Relaxed structures: CF4

Hydrostatic pressure was applied to CF4. The atoms and the lattice relaxed at each pressure.

CF4 (C2/c), relaxed in LDA (CP2K):
{"group": "C2/c", "cell": {"a": 8.093, "b": 3.982, "c": 7.763, "beta": 118.38}, "sites": [["C", "4e", 0, 0.2023, 0.25], ["F", "8f", 0.1059, 0.3946, 0.2022], ["F", "8f", 0.1093, 0.0096, 0.4013]]}

CF4 (C2/c), at 0.5 GPa, relaxed in rVV10 (our DFT code):
{"group": "C2/c", "cell": {"a": 8.26, "b": 4.131, "c": 8.039, "beta": 119.21}, "sites": [["C", "4e", 0, 0.3075, 0.25], ["F", "8f", 0.104, 0.1198, 0.2024], ["F", "8f", 0.111, 0.4957, 0.399]]}

CF4 (C2/c), at 0.5 GPa, relaxed in r2SCAN+D3(BJ) (our DFT code):
{"group": "C2/c", "cell": {"a": 8.216, "b": 4.13, "c": 8.103, "beta": 119.59}, "sites": [["C", "4e", 0, 0.3118, 0.25], ["F", "8f", 0.1039, 0.1269, 0.2051], ["F", "8f", 0.1097, 0.497, 0.3967]]}

CF4 (C2/c), at 0.5 GPa, relaxed in LDA (CP2K):
{"group": "C2/c", "cell": {"a": 8.02, "b": 3.942, "c": 7.678, "beta": 118.41}, "sites": [["C", "4e", 0, 0.2025, 0.25], ["F", "8f", 0.1064, 0.3965, 0.2011], ["F", "8f", 0.1107, 0.0079, 0.4028]]}

CF4 (C2/c), at 1 GPa, relaxed in LDA (CP2K):
{"group": "C2/c", "cell": {"a": 7.96, "b": 3.908, "c": 7.62, "beta": 118.51}, "sites": [["C", "4e", 0, 0.2023, 0.25], ["F", "8f", 0.1073, 0.3979, 0.201], ["F", "8f", 0.1116, 0.0061, 0.4042]]}

CF4 (C2/c), at 1.5 GPa, relaxed in rVV10 (our DFT code):
{"group": "C2/c", "cell": {"a": 8.12, "b": 4.031, "c": 7.85, "beta": 118.91}, "sites": [["C", "4e", 0, 0.3026, 0.25], ["F", "8f", 0.1061, 0.1104, 0.2015], ["F", "8f", 0.1119, 0.4953, 0.4021]]}

CF4 (C2/c), at 1.5 GPa, relaxed in r2SCAN+D3(BJ) (our DFT code):
{"group": "C2/c", "cell": {"a": 8.071, "b": 4.018, "c": 7.862, "beta": 119.12}, "sites": [["C", "4e", 0, 0.1955, 0.25], ["F", "8f", 0.1058, 0.3854, 0.2035], ["F", "8f", 0.1105, 0.0052, 0.4003]]}

CF4 (C2/c), at 1.5 GPa, relaxed in LDA (CP2K):
{"group": "C2/c", "cell": {"a": 7.92, "b": 3.871, "c": 7.556, "beta": 118.35}, "sites": [["C", "4e", 0, 0.2062, 0.25], ["F", "8f", 0.1081, 0.4036, 0.2008], ["F", "8f", 0.1115, 0.0082, 0.4052]]}
